Computed properties of Ag2CoAl (P3m1)

This crystal was built from Ir2CoAl (P3m1; itself made from Co by substitution) by replacing Ir by Ag.

How was it computed?
PBEsol: plane-wave DFT (VASP), gave the structure
PET-OMat-S: machine-learned potential, relaxed for itself

Computing times, on virtual CPUs of a shared server
Method | k-points | One run
PBEsol (VASP) | 15×15×4 | 2.1 min on 1 CPU
revTPSS (VASP) | 15×15×4 | 39 min on 2 CPUs
PET-OMat-S | n/a | under 1 s on 1 CPU
One run is the wall time to compute the 4-atom cell from scratch, at fixed geometry with those k-points, plus any analysis of its bands, orbitals and charges, which differs between methods.

The plasma energy is the unscreened one, from the bands' slopes on the Fermi surface, which was sampled on a fine grid of its own, and not on the k-mesh. It is not the plasmon's energy, which is shifted by transitions between bands. Among metals that have been measured, Drude fits to optical data mostly come within 10% of such values for simple and noble metals. They are up to about 40% lower for transition metals and their compounds, and lower still for strongly correlated ones. The mean over directions is a root mean square. Bulk Ag2CoAl was computed with parallel spins. At its relaxed geometry under PBEsol, the lower of two antiparallel starts ends within 15 meV per magnetic atom, so the true order is left open.

Where are the atoms?
The crystal is trigonal (P3m1). Its primitive cell in JSON:
{"lattice_angstrom": [[2.8022, 0.0, 0.0], [-1.4011, 2.4268, 0.0], [0.0, 0.0, 8.5718]], "species": ["Al", "Co", "Ag", "Ag"], "fractional": [[0.6667, 0.3333, 0.7268], [0.0, 0.0, 0.5191], [0.0, 0.0, 0.9865], [0.3333, 0.6667, 0.2677]]}

What does the calculation predict?
Method | Formation energy (eV/atom) | Spin moment per atom (μB) | Volume per atom (Å³) | Drude plasma energy (mean over directions), in eV
PBEsol | 0.039 | 0.27 | 14.57 | 5.37
PET-OMat-S | 0.042 | n/a | 15.36 | n/a

It has no band gap in PBEsol, and the states at the Fermi level are mainly Co d. With 20×20×6 k-points in place of 15×15×4, PBEsol gives a spin moment per atom of 0.24 μB.

What is known of its stability?
At 0 K, PET-OMat-S finds it unstable, with imaginary vibration in a supercell of 64 atoms (down to 70i cm⁻¹). In PBEsol it is unstable against its elements.